Crystal record: ScNi2Pt3 (Cmmm)

ScNi2Pt3 was modelled from ScNi5 (P6/mmm) by replacing 60% of the Ni by Pt in an ordered pattern.

VASP relaxed the cell in r2SCAN, with PBE PAW potentials (Sc_sv, Ni, Pt), a 450 eV cutoff, Gaussian smearing of 0.1 eV. A copy was also relaxed with the machine-learned potential MACE-MPA-0.

Computing times, on virtual CPUs of a shared Intel Xeon server
Method | k-points | One run
r2SCAN (VASP) | 10×10×10 | not given
r2SCAN (GPAW) | 10×10×10 | 6.8 min on 8 CPUs
SCAN (VASP) | 10×10×10 | not given
MACE-MPA-0 | n/a | under 1 s on 1 CPU
One run is the wall time to compute the 6-atom cell from scratch, at fixed geometry with those k-points, plus any analysis of its bands, orbitals and charges, which differs between methods.

The properties listed below are for a state with no moment on Ni. The density of states is a broadened average over interpolated bands, and can be 20% or more from the value at the Fermi level itself.

The crystal is orthorhombic (Cmmm). Its primitive cell in JSON:
{"lattice_angstrom": [[4.4425, 2.4155, 0.0], [-4.4425, 2.4155, 0.0], [0.0, 0.0, 4.3094]], "species": ["Sc", "Pt", "Pt", "Pt", "Ni", "Ni"], "fractional": [[0.0, 0.0, 0.0], [0.5, 0.5, 0.5], [0.6752, 0.3248, 0.0], [0.3248, 0.6752, 0.0], [0.0, 0.5, 0.5], [0.5, 0.0, 0.5]]}

At 0 K, MACE-MPA-0 finds it unstable, with imaginary vibration at the zone centre (down to 38i cm⁻¹).

Formation energy (eV/atom): r2SCAN gives −0.547, MACE-MPA-0 gives −0.508
Volume per atom (Å³): r2SCAN gives 15.41, MACE-MPA-0 gives 15.85
Bulk modulus (GPa): MACE-MPA-0 gives 175
Density of states within 0.4 eV of E_F (states/eV per atom): r2SCAN gives 0.90

It has no band gap in r2SCAN, and the states at the Fermi level are mainly Ni d and Pt d.